Trigonal MgHf2N from first principles

This crystal was derived from MgZr2N (C2/m) by replacing Zr by Hf, then relaxing it anew from a structure of space group R3m.

How was it computed?
VASP relaxed the cell in r2SCAN, with PBE PAW potentials (N, Mg, Hf_pv), a 520 eV cutoff, Gaussian smearing of 0.1 eV. That geometry also served for the hybrid HSE06 (VASP). A copy was also relaxed with PBEsol (VASP).

Computing times, on virtual CPUs of a shared Intel Xeon server
Method | k-points | One run
r2SCAN (VASP) | 12×12×12 | not given
r2SCAN (GPAW) | 12×12×12 | 21 min on 8 CPUs
PBEsol (VASP) | 12×12×12 | not given
MGGAC (VASP) | 12×12×12 | not given
HSE06 (VASP) | 10×10×10 | not given
RPA@r2SCAN (VASP) | n/a | not given
One run is the wall time to compute the 4-atom cell from scratch, at fixed geometry with those k-points, plus any analysis of its bands, orbitals and charges, which differs between methods. HSE06 (VASP) takes its exact exchange from every second k-point along each axis. The RPA's time for a cell covers about twenty starts of its program, on the primitive cell and several k-meshes, which count as one run.

The Fermi velocity is from interpolated bands, which at times puts it 10 to 20% too low. HSE06 tends to make a metal's bands too wide and its moments too large, so a GGA is often nearer to measurement. The density of states is a broadened average over interpolated bands, and can be 20% or more from the value at the Fermi level itself. The k-mesh alone can make changes of about 3% in the density of states, so its trend here is hardly resolved.

Where are the atoms?
data_MgHf2N
_symmetry_space_group_name_H-M 'R3m'
_symmetry_Int_Tables_number 160
_cell_length_a 3.217
_cell_length_b 3.217
_cell_length_c 22.936
_cell_angle_alpha 90
_cell_angle_beta 90
_cell_angle_gamma 120
loop_
_atom_site_label
_atom_site_fract_x
_atom_site_fract_y
_atom_site_fract_z
N1 0 0 0.8324
Mg1 0 0 0.0002
Hf1 0 0 0.2199
Hf2 0 0 0.4461

What is known of its stability?
At 0 K, the machine-learned potential MACE-MPA-0 finds no imaginary vibration in a supercell of 64 atoms. In r2SCAN another structure, of space group R-3m, lies 11 meV/atom lower. The RPA's numerical error is about 5 meV per atom in a crystal with a clear gap and 15 in one without, or at times three times that, so it doesn't resolve smaller differences. Between two structures, the frozen 4f shell of Hf can add up to 5 meV per atom for each 1% by which their volumes differ. In RPA@r2SCAN (VASP), at the r2SCAN geometry, this crystal's formation energy from the elements is −0.821 eV/atom, and another structure, of space group R-3m, lies 9 meV/atom lower.

What does the calculation predict?
Property | Method and value
Formation energy (eV/atom) | r2SCAN gives −0.967, PBEsol gives −0.960
Volume per atom (Å³) | r2SCAN gives 17.13, PBEsol gives 16.89
Density of states at E_F (states/eV per atom) | r2SCAN gives 0.50, HSE06 gives 0.38, PBEsol gives 0.61
Mean Fermi velocity (10⁵ m/s) | r2SCAN gives 3.8, HSE06 gives 5.3, PBEsol gives 3.5

It has no band gap in r2SCAN, and the states at the Fermi level are mainly Hf d. It has none in HSE06 either.